Crystal record: MnCo2AgN (P4/mmm)

MnCo2AgN was derived from MnCo2CuN (P4/mmm) by replacing Cu by Ag.

Method
We optimised the atoms and lattice with plane-wave r2SCAN in our DFT code, keeping the symmetry. We then ran PBEsol+SOC (VASP) on the result. For comparison we relaxed it with the hybrid HSE06 (our DFT code) and PBEsol (our DFT code).

Computing times, on virtual CPUs of a shared Intel Xeon server
Method | k-points | One run
r2SCAN (our DFT code) | 10×10×10 | 2.1 min on 1 CPU
PBEsol (our DFT code) | 10×10×10 | 1.8 min on 1 CPU
PBEsol+SOC (VASP) | 10×10×10 | not given
r2SCAN+rVV10 (our DFT code) | 10×10×10 | 84 s on 1 CPU
HSE06 (our DFT code) | 8×8×8 | 67 s on 8 CPUs
HSE06 (VASP) | 8×8×8 | not given
PBEsol+DMFT (w2dynamics) | 16×16×16 | not given
One run is the wall time to compute the 5-atom cell from scratch, at fixed geometry with those k-points, plus any analysis of its bands, orbitals and charges, which differs between methods. HSE06 (VASP) takes its exact exchange from every second k-point along each axis. DMFT's k-points and times are for primitive cells, which can have fewer atoms, and one run covers its bands and all the iterations of its loop.

r2SCAN tends to overstate a metal's moments. The formation energy's elemental references include antiferromagnetic fcc Mn. HSE06 tends to make a metal's bands too wide and its moments too large, so a GGA is often nearer to measurement. The density of states is a broadened average over interpolated bands, and can be 20% or more from the value at the Fermi level itself. The spins were started parallel, and another order may lie lower.

Structure
{"space_group": "P4/mmm (No. 123)", "abc_angstrom": [3.829, 3.829, 3.974], "angles": [90, 90, 90], "sites": [["N", "1b", 0, 0, 0.5], ["Mn", "1a", 0, 0, 0], ["Co", "2e", 0, 0.5, 0.5], ["Ag", "1c", 0.5, 0.5, 0]]}

Stability
At 0 K, r2SCAN finds no imaginary vibration at the zone centre.

Properties
Property | r2SCAN | HSE06 | PBEsol | PBEsol+SOC
Formation energy (eV/atom) | −0.079 | −0.140 | −0.040 | n/a
Spin moment per atom (μB) | 1.37 | 1.48 | 1.05 | 1.18
Volume per atom (Å³) | 11.65 | 12.19 | 11.00 | n/a
Bulk modulus (GPa) | n/a | n/a | 187 | n/a
Density of states at E_F (states/eV per atom) | 0.54 | 0.17 | 0.96 | 0.94
Shear modulus (GPa) | n/a | n/a | 82 | n/a
Debye temperature from elasticity (K) | n/a | n/a | 453 | n/a
Highest phonon at Γ (cm⁻¹) | 628 | 653 | 550 | n/a

It has no band gap in r2SCAN, and the states at the Fermi level are mainly Co d. It has none in HSE06 either. Dynamical mean-field theory (PBEsol+DMFT in w2dynamics; U = 8.1 eV and J = 0.88 eV on Co d; U = 6.8 eV and J = 0.76 eV on Mn d; a static U of 6 eV on N p) describes the paramagnet at 600 K. Such results depend on U and J, and some true Mott insulators stay metals. The paramagnet is a metal whose carriers scatter off the localised d electrons of Mn, so no mass enhancement is given. It has unscreened d moments of up to 3.5 μB.